Relaxed structures: BaZnO2

In BaZnO2, every Zn atom was replaced by Mg or Cd. Each began in the structure of BaZnO2, and the atoms and the lattice relaxed within its symmetry.

BaZnO2 (P3121), relaxed in PBEsol0 (our DFT code):
{"group": "P3_121", "cell": {"a": 5.823, "c": 6.649}, "sites": [["Ba", "3a", 0, 0.346, "2/3"], ["O", "6c", 0.1244, 0.7025, 0.9578], ["Zn", "3b", 0, 0.4179, "1/6"]]}

BaMgO2 (P3121), relaxed in BEEF-vdW (VASP):
{"group": "P3_121", "cell": {"a": 5.97, "c": 6.827}, "sites": [["Ba", "3a", 0, 0.3444, "2/3"], ["Mg", "3b", 0, 0.4246, "1/6"], ["O", "6c", 0.1292, 0.7021, 0.9588]]}

BaMgO2 (P3121), relaxed in r2SCAN+D3(BJ) (our DFT code):
{"group": "P3_121", "cell": {"a": 5.88, "c": 6.723}, "sites": [["Ba", "3a", 0, 0.3447, "2/3"], ["Mg", "3b", 0, 0.4244, "1/6"], ["O", "6c", 0.1302, 0.702, 0.9597]]}

BaMgO2 (P3121), relaxed in PBEsol0 (our DFT code):
{"group": "P3_121", "cell": {"a": 5.842, "c": 6.683}, "sites": [["Ba", "3a", 0, 0.3457, "2/3"], ["Mg", "3b", 0, 0.4237, "1/6"], ["O", "6c", 0.1278, 0.7005, 0.9588]]}

BaCdO2 (P3121), relaxed in BEEF-vdW (VASP):
{"group": "P3_121", "cell": {"a": 6.255, "c": 7.333}, "sites": [["Ba", "3a", 0, 0.351, "2/3"], ["Cd", "3b", 0, 0.3874, "1/6"], ["O", "6c", 0.0686, 0.662, 0.9354]]}

BaCdO2 (P3121), relaxed in r2SCAN+D3(BJ) (our DFT code):
{"group": "P3_121", "cell": {"a": 6.13, "c": 7.143}, "sites": [["Ba", "3a", 0, 0.3496, "2/3"], ["Cd", "3b", 0, 0.3866, "1/6"], ["O", "6c", 0.075, 0.6648, 0.9398]]}

BaCdO2 (P3121), relaxed in PBEsol0 (our DFT code):
{"group": "P3_121", "cell": {"a": 6.078, "c": 7.093}, "sites": [["Ba", "3a", 0, 0.3506, "2/3"], ["Cd", "3b", 0, 0.3909, "1/6"], ["O", "6c", 0.0747, 0.6658, 0.9386]]}

BaCdO2 (P3121), held on the lattice of BaZnO2, relaxed in BEEF-vdW (VASP):
{"group": "P3_121", "cell": {"a": 5.976, "c": 6.841}, "sites": [["Ba", "3a", 0, 0.344, "2/3"], ["Cd", "3b", 0, 0.361, "1/6"], ["O", "6c", 0.0664, 0.6536, 0.9421]]}

BaCdO2 (P3121), held on the lattice of BaZnO2, relaxed in r2SCAN+D3(BJ) (our DFT code):
{"group": "P3_121", "cell": {"a": 5.859, "c": 6.702}, "sites": [["Ba", "3a", 0, 0.3428, "2/3"], ["Cd", "3b", 0, 0.344, "1/6"], ["O", "6c", 0.0775, 0.6512, 0.9513]]}

BaCdO2 (P3121), held on the lattice of BaZnO2, relaxed in PBEsol0 (our DFT code):
{"group": "P3_121", "cell": {"a": 5.824, "c": 6.648}, "sites": [["Ba", "3a", 0, 0.3436, "2/3"], ["Cd", "3b", 0, 0.3606, "1/6"], ["O", "6c", 0.0722, 0.6557, 0.9459]]}

BaCdO2 (P3121), held on the lattice of BaZnO2, relaxed in HSE06 (VASP):
{"group": "P3_121", "cell": {"a": 5.894, "c": 6.733}, "sites": [["Ba", "3a", 0, 0.3445, "2/3"], ["Cd", "3b", 0, 0.3691, "1/6"], ["O", "6c", 0.0672, 0.6573, 0.9413]]}
